Computed properties of Hf2V3Os (R-3m)

Hf2V3Os was built from Hf2V3Fe (R-3m) by replacing Fe by Os.

How was it computed?
The geometry is from r2SCAN (VASP, 500 eV cutoff) under symmetry constraints. Single-point runs followed with RPA@r2SCAN (VASP). Values from PBEsol (GPAW) follow a separate relaxation.

Computing times, on virtual CPUs of a shared Intel Xeon server
Method | k-points | One run
r2SCAN (VASP) | 10×10×10 | not given
PBEsol (GPAW) | 10×10×10 | 1.8 min on 6 CPUs
SCAN (VASP) | 10×10×10 | not given
RPA@r2SCAN (VASP) | n/a | not given
PBEsol+DMFT (w2dynamics) | 10×10×10 | not given
One run is the wall time to compute the 6-atom cell from scratch, at fixed geometry with those k-points, plus any analysis of its bands, orbitals and charges, which differs between methods. The RPA's time for a cell covers about twenty starts of its program, on the primitive cell and several k-meshes, which count as one run. DMFT's k-points and times are for primitive cells, which can have fewer atoms, and one run covers its bands and all the iterations of its loop.

The RPA's numerical error is about 5 meV per atom in a crystal with a clear gap and 15 in one without, or at times three times that, so it doesn't resolve smaller differences. Optical values are for the mean permittivity over polarisations, from direct transitions, broadened by 0.1 eV or more, and lack excitons, local fields and phonons. They have a k-mesh of their own (16×16×16), which can leave them a few per cent off. Free electrons have Gaussian fillings of 0.2 eV here, and an assumed damping of 0.1 eV. In tests on known metals, the reflectance of orange or red light was typically 5 points off, but up to 30 in coloured ones such as copper and gold.

Where are the atoms?
The crystal is trigonal (R-3m). Its primitive cell in JSON:
{"lattice_angstrom": [[2.5849, 1.4924, 4.1817], [-2.5849, 1.4924, 4.1817], [0.0, -2.9848, 4.1817]], "species": ["V", "V", "V", "Os", "Hf", "Hf"], "fractional": [[0.0, 0.0, 0.5], [0.5, 0.0, 0.0], [0.0, 0.5, 0.0], [0.0, 0.0, 0.0], [0.3749, 0.3749, 0.3749], [0.6251, 0.6251, 0.6251]]}

What does the calculation predict?
Property | Method and value
Formation energy (eV/atom) | r2SCAN gives −0.403, PBEsol gives −0.347, RPA@r2SCAN gives −0.341
Volume per atom (Å³) | r2SCAN gives 16.13, PBEsol gives 15.87
Reflectance at 589 nm (%) | r2SCAN gives 67.0, PBEsol gives 63.2
Refractive index at 589 nm | r2SCAN gives 3.65, PBEsol gives 3.17

It has no band gap in r2SCAN. In VASP, PBEsol gives a refractive index at 589 nm of 3.50 (while in GPAW it gives 3.17). Dynamical mean-field theory (PBEsol+DMFT in w2dynamics; U = 4.9 eV and J = 0.64 eV on V d) describes the paramagnet at 600 K. Such results depend on U and J. The paramagnet is a Fermi liquid. It has a mass enhancement of 1.1 and no large unscreened d moment.

What is known of its stability?
At 0 K, the machine-learned potential MACE-MPA-0 finds no imaginary vibration in a supercell of 48 atoms.